Relaxed structures: MgPb4Se5

In MgPb4Se5, one Pb atom in 12 (site 1 of 2) was replaced by Li or Ga. All runs used one cell of 30 atoms, in which the atoms and the lattice relaxed.

MgPb4Se5 (C2/m), relaxed in r2SCAN:
{"group": "C2/m", "cell": {"a": 7.388, "b": 4.257, "c": 17.78, "beta": 97.97}, "sites": [["Mg", "2a", 0, 0, 0], ["Pb", "4i", 0.1039, 0.5, 0.8114], ["Pb", "4i", 0.2018, 0, 0.6039], ["Se", "2d", 0, 0.5, 0.5], ["Se", "4i", 0.0972, 0, 0.2922], ["Se", "4i", 0.1929, 0.5, 0.0815]]}

Li substituting for Pb (site 1 of 2) in MgPb4Se5 (C2/m), 1 in 12, relaxed in r2SCAN:
30
Lattice="6.3308 -3.6427 -0.0017 6.3415 3.6613 -0.0035 2.1067 1.2163 17.4635" pbc="T T T"
Se 8.452 -2.414 1.41
Se 6.355 1.236 1.411
Se 10.573 1.235 1.408
Pb 6.322 -1.208 3.326
Pb 4.222 2.43 3.326
Pb 8.447 2.444 3.316
Se 8.45 0.016 5.131
Se 6.346 3.661 5.131
Se 4.229 0.009 5.154
Pb 8.427 -2.416 7.023
Pb 6.347 1.232 7.023
Pb 10.558 1.214 7.021
Se 6.261 -1.172 8.799
Se 4.222 2.359 8.799
Se 8.521 2.487 8.798
Pb 8.444 0.01 10.546
Pb 6.338 3.659 10.546
Li 4.227 0.008 10.589
Se 2.164 1.181 12.27
Se 6.264 1.184 12.264
Se 10.553 1.296 12.267
Pb 6.35 -1.217 14.074
Pb 10.558 -1.184 14.072
Pb 8.437 2.439 14.073
Se 4.204 -0.006 15.989
Se 8.429 0.001 16.014
Se 6.322 3.65 16.014
Mg 2.122 1.208 17.429
Mg 6.313 1.212 17.425
Mg 10.555 1.246 17.426

Li substituting for Pb (site 1 of 2) in MgPb4Se5 (C2/m), 1 in 12, relaxed in PBEsol:
30
Lattice="6.2735 -3.6076 -0.0011 6.286 3.6292 -0.0022 2.0908 1.2071 17.2314" pbc="T T T"
Se 8.377 -2.386 1.395
Se 6.299 1.227 1.396
Se 10.483 1.226 1.394
Pb 6.265 -1.192 3.285
Pb 4.187 2.407 3.285
Pb 8.377 2.426 3.274
Se 4.191 0.01 5.097
Se 8.376 0.02 5.068
Se 6.292 3.629 5.068
Pb 8.346 -2.386 6.929
Pb 6.301 1.228 6.93
Pb 10.467 1.199 6.928
Se 6.194 -1.152 8.694
Se 4.187 2.325 8.694
Se 8.457 2.473 8.692
Li 4.188 0.008 10.436
Pb 8.37 0.012 10.403
Pb 6.282 3.627 10.403
Se 2.157 1.165 12.1
Se 6.202 1.171 12.096
Se 10.461 1.3 12.098
Pb 6.3 -1.209 13.883
Pb 10.463 -1.162 13.882
Pb 8.356 2.414 13.883
Se 4.17 -0.003 15.767
Se 8.355 0.004 15.803
Se 6.268 3.619 15.803
Mg 2.108 1.197 17.195
Mg 6.257 1.203 17.194
Mg 10.464 1.242 17.193

Ga substituting for Pb (site 1 of 2) in MgPb4Se5 (C2/m), 1 in 12, spin-polarized, relaxed in r2SCAN:
30
Lattice="6.3396 -3.6481 0.0036 6.3501 3.6662 0.0072 2.1316 1.2307 17.5253" pbc="T T T"
Se 8.466 -2.414 1.436
Se 10.591 1.237 1.439
Se 6.396 1.256 1.422
Pb 6.349 -1.211 3.324
Pb 10.575 -1.198 3.328
Pb 8.463 2.45 3.322
Se 8.473 0.016 5.139
Se 12.7 0.027 5.143
Se 4.248 0.016 5.226
Pb 8.425 -2.404 7.019
Pb 6.338 1.223 7.011
Pb 10.58 1.196 7.023
Se 6.236 -1.142 8.867
Se 4.238 2.317 8.867
Se 8.596 2.527 8.881
Ga 4.101 -0.068 10.504
Pb 8.439 -0.004 10.609
Pb 12.665 0.008 10.613
Se 2.263 1.153 12.285
Se 10.59 1.396 12.292
Se 6.317 1.211 12.387
Pb 6.365 -1.203 14.155
Pb 10.59 -1.188 14.159
Pb 8.434 2.433 14.152
Se 4.294 0.043 16.044
Se 8.476 0.024 16.094
Se 6.368 3.675 16.094
Mg 8.476 -2.409 17.503
Mg 6.367 1.24 17.491
Mg 10.601 1.243 17.506

Ga substituting for Pb (site 1 of 2) in MgPb4Se5 (C2/m), 1 in 12, spin-polarized, relaxed in PBEsol:
30
Lattice="6.2819 -3.616 0.0008 6.2914 3.6323 0.0016 2.1005 1.2127 17.2798" pbc="T T T"
Se 2.101 1.213 1.399
Se 6.302 1.224 1.399
Se 10.483 1.224 1.401
Pb 6.278 -1.197 3.284
Pb 4.193 2.413 3.284
Pb 8.395 2.433 3.287
Se 4.194 0.007 5.127
Se 8.384 0.013 5.069
Se 6.294 3.633 5.069
Pb 8.346 -2.384 6.928
Pb 6.327 1.238 6.93
Pb 10.481 1.182 6.929
Se 6.179 -1.136 8.736
Se 4.196 2.298 8.736
Se 8.499 2.493 8.736
Ga 4.19 0.005 10.429
Pb 8.382 0.011 10.441
Pb 6.291 3.632 10.441
Se 2.212 1.142 12.128
Se 6.181 1.155 12.143
Se 10.477 1.356 12.129
Pb 6.32 -1.217 13.945
Pb 10.479 -1.156 13.946
Pb 8.357 2.411 13.948
Se 4.195 0.008 15.809
Se 8.373 0.007 15.851
Se 6.284 3.626 15.851
Mg 2.104 1.209 17.257
Mg 6.288 1.216 17.257
Mg 10.482 1.229 17.259
